Relaxed structures: HfZrCl8

Hydrostatic pressure was applied to HfZrCl8. The atoms and the lattice relaxed at each pressure.

HfZrCl8 (P2), at 2 GPa, relaxed in PBE+D3(BJ) (GPAW):
{"group": "P2", "cell": {"a": 6.054, "b": 7.05, "c": 6.07, "beta": 109.26}, "sites": [["Cl", "2e", 0.2451, 0.3868, 0.741], ["Cl", "2e", 0.2472, 0.8776, 0.7613], ["Cl", "2e", 0.2521, 0.1221, 0.2354], ["Cl", "2e", 0.2528, 0.615, 0.2597], ["Hf", "1b", 0, 0.6694, 0.5], ["Zr", "1d", 0.5, 0.3276, 0.5]]}

HfZrCl8 (P2), at 4 GPa, relaxed in PBE+D3(BJ) (GPAW):
{"group": "P2", "cell": {"a": 5.936, "b": 6.881, "c": 5.955, "beta": 109.2}, "sites": [["Cl", "2e", 0.2326, 0.8833, 0.2433], ["Cl", "2e", 0.236, 0.1168, 0.7446], ["Cl", "2e", 0.2526, 0.6158, 0.7562], ["Cl", "2e", 0.2534, 0.3824, 0.2545], ["Hf", "1c", 0.5, 0.3281, 0], ["Zr", "1d", 0.5, 0.6754, 0.5]]}

HfZrCl8 (P2), at 8 GPa, relaxed in PBE+D3(BJ) (GPAW):
{"group": "P2", "cell": {"a": 5.763, "b": 6.662, "c": 5.814, "beta": 108.83}, "sites": [["Cl", "2e", 0.2296, 0.8894, 0.2318], ["Cl", "2e", 0.2333, 0.1104, 0.7336], ["Cl", "2e", 0.2445, 0.6186, 0.7589], ["Cl", "2e", 0.2456, 0.3796, 0.2577], ["Hf", "1c", 0.5, 0.3248, 0], ["Zr", "1d", 0.5, 0.6795, 0.5]]}
